In2SnSiO7 (Cm)

In2SnSiO7 was derived from In2GeSiO7 (Cm; itself made from In2Ge2O7 by substitution) by replacing Ge by Sn.

How was it computed?
VASP relaxed the cell in PBEsol, with PBE PAW potentials (O, Si, In_d, Sn_d), a 520 eV cutoff, Gaussian smearing of 0.02 eV. That geometry also served for the hybrid HSE06@PBE (GPAW). A copy was also relaxed with the machine-learned potential SevenNet-l3i5.

Computing times, on virtual CPUs of a shared server
Method | k-points | One run
PBEsol (VASP) | 5×5×6 | not given
HSE06@PBE (GPAW) | 3×3×3 | 2.2 min on 4 CPUs
SevenNet-l3i5 | n/a | under 1 s on 1 CPU
One run is the wall time to compute the 11-atom cell from scratch, at fixed geometry with those k-points, plus any analysis of its bands, orbitals and charges, which differs between methods.

The HSE06@PBE k-mesh misses a band edge, which was reached by a step of 0.10 eV along the PBEsol bands.

What does the calculation predict?
Property | PBEsol | HSE06@PBE | SevenNet-l3i5
Band gap (eV) | 1.98 | 3.70 | n/a
Formation energy (eV/atom) | −1.953 | n/a | −1.862
Volume per atom (Å³) | 13.33 | n/a | 13.84
Bulk modulus (GPa) | n/a | n/a | 106

In PBEsol the gap is indirect; the valence edge is mainly O p; the conduction edge is mainly In s and O s.

What is known of its stability?
At 0 K, SevenNet-l3i5 finds no imaginary vibration in a supercell of 22 atoms.

Where are the atoms?
The crystal is monoclinic (Cm). Its primitive cell in POSCAR format:
In2SnSiO7
1.0
3.2816 -4.4377 0.0293
3.2816 4.4377 0.0293
-1.0013 0 5.0252
O Si Sn In
7 1 1 2
Direct
0.4415 0.0609 0.2081
0.9203 0.6144 0.7707
0.6144 0.9203 0.7707
0.0609 0.4415 0.2081
0.9704 0.9704 0.4407
0.3782 0.3782 0.7929
0.5725 0.5725 0.3312
0.7742 0.7742 0.586
0.2629 0.2629 0.4087
0.3049 0.6998 0.9914
0.6998 0.3049 0.9914